Relaxed structures: HfMnIr2

Films of HfMnIr2 with (110) faces were cut to different thicknesses. Each has the bulk's composition, and bare surfaces. The in-plane lattice was held at the bulk's, and all atoms relaxed.

The (110) surface of HfMnIr2 (Fm-3m), 4.4 Å film, spin-polarized, relaxed in r2SCAN:
8
Lattice="4.477 0 0 0 6.3315 0 0 0 15.2196" pbc="T T F"
Mn 2.239 0 6.419
Hf 2.239 3.166 6.454
Ir 0 1.495 6.65
Ir 0 4.836 6.65
Ir 2.239 1.671 8.569
Ir 2.239 4.661 8.569
Hf 0 0 8.766
Mn 0 3.166 8.8

The (110) surface of HfMnIr2 (Fm-3m), 4.4 Å film, spin-polarized, relaxed in PBEsol:
8
Lattice="4.4391 0 0 0 6.2778 0 0 0 15.2196" pbc="T T F"
Hf 2.22 3.139 6.378
Mn 2.22 0 6.518
Ir 0 1.412 6.682
Ir 0 4.866 6.682
Ir 2.22 1.727 8.537
Ir 2.22 4.551 8.537
Mn 0 3.139 8.702
Hf 0 0 8.842

The (110) surface of HfMnIr2 (Fm-3m), 4.4 Å film, spin-polarized, relaxed in r2SCAN+rVV10:
8
Lattice="4.4615 0 0 0 6.3096 0 0 0 15.2196" pbc="T T F"
Mn 2.231 0 6.421
Hf 2.231 3.155 6.441
Ir 0 1.484 6.656
Ir 0 4.826 6.656
Ir 2.231 1.671 8.563
Ir 2.231 4.639 8.563
Hf 0 0 8.778
Mn 0 3.155 8.799

The (110) surface of HfMnIr2 (Fm-3m), 6.7 Å film, spin-polarized, relaxed in r2SCAN:
12
Lattice="4.477 0 0 0 6.3315 0 0 0 17.4392" pbc="T T F"
Mn 2.239 0 6.309
Hf 2.239 3.166 6.502
Ir 0 1.552 6.618
Ir 0 4.779 6.618
Hf 0 0 8.72
Ir 2.239 1.62 8.72
Mn 0 3.166 8.72
Ir 2.239 4.712 8.72
Ir 0 1.552 10.821
Ir 0 4.779 10.821
Hf 2.239 3.166 10.938
Mn 2.239 0 11.13

The (110) surface of HfMnIr2 (Fm-3m), 6.7 Å film, spin-polarized, relaxed in PBEsol:
12
Lattice="4.4391 0 0 0 6.2778 0 0 0 17.4392" pbc="T T F"
Mn 2.22 0 6.431
Hf 2.22 3.139 6.441
Ir 0 1.557 6.655
Ir 0 4.721 6.655
Hf 0 0 8.72
Ir 2.22 1.651 8.72
Mn 0 3.139 8.72
Ir 2.22 4.627 8.72
Ir 0 1.557 10.784
Ir 0 4.721 10.784
Mn 2.22 0 11.008
Hf 2.22 3.139 10.998

The (110) surface of HfMnIr2 (Fm-3m), 6.7 Å film, spin-polarized, relaxed in r2SCAN+rVV10:
12
Lattice="4.4615 0 0 0 6.3096 0 0 0 17.4392" pbc="T T F"
Mn 2.231 0 6.316
Hf 2.231 3.155 6.496
Ir 0 1.547 6.624
Ir 0 4.762 6.624
Hf 0 0 8.72
Ir 2.231 1.615 8.72
Mn 0 3.155 8.72
Ir 2.231 4.694 8.72
Ir 0 1.547 10.815
Ir 0 4.762 10.815
Hf 2.231 3.155 10.943
Mn 2.231 0 11.123

The (110) surface of HfMnIr2 (Fm-3m), 8.9 Å film, spin-polarized, relaxed in r2SCAN:
16
Lattice="4.477 0 0 0 6.3315 0 0 0 19.6588" pbc="T T F"
Mn 2.239 0 6.316
Hf 2.239 3.166 6.444
Ir 0 1.527 6.635
Ir 0 4.805 6.635
Ir 2.239 1.593 8.666
Mn 0 3.166 8.697
Ir 2.239 4.738 8.666
Hf 0 0 8.759
Hf 2.239 3.166 10.9
Mn 2.239 0 10.962
Ir 0 1.572 10.993
Ir 0 4.759 10.993
Ir 2.239 1.639 13.024
Ir 2.239 4.692 13.024
Hf 0 0 13.215
Mn 0 3.166 13.343

The (110) surface of HfMnIr2 (Fm-3m), 8.9 Å film, spin-polarized, relaxed in PBEsol:
16
Lattice="4.4391 0 0 0 6.2778 0 0 0 19.6588" pbc="T T F"
Mn 2.22 0 6.386
Hf 2.22 3.139 6.386
Ir 0 1.498 6.68
Ir 0 4.779 6.68
Ir 2.22 1.593 8.629
Ir 2.22 4.684 8.629
Mn 0 3.139 8.702
Hf 0 0 8.814
Hf 2.22 3.139 10.845
Mn 2.22 0 10.957
Ir 0 1.546 11.03
Ir 0 4.732 11.03
Ir 2.22 1.641 12.979
Ir 2.22 4.637 12.979
Hf 0 0 13.273
Mn 0 3.139 13.273

The (110) surface of HfMnIr2 (Fm-3m), 8.9 Å film, spin-polarized, relaxed in r2SCAN+rVV10:
16
Lattice="4.4615 0 0 0 6.3096 0 0 0 19.6588" pbc="T T F"
Mn 2.231 0 6.323
Hf 2.231 3.155 6.437
Ir 0 1.521 6.647
Ir 0 4.789 6.647
Ir 2.231 1.589 8.665
Mn 0 3.155 8.704
Ir 2.231 4.721 8.665
Hf 0 0 8.769
Hf 2.231 3.155 10.89
Mn 2.231 0 10.955
Ir 0 1.566 10.994
Ir 0 4.744 10.994
Ir 2.231 1.634 13.012
Ir 2.231 4.675 13.012
Hf 0 0 13.222
Mn 0 3.155 13.336
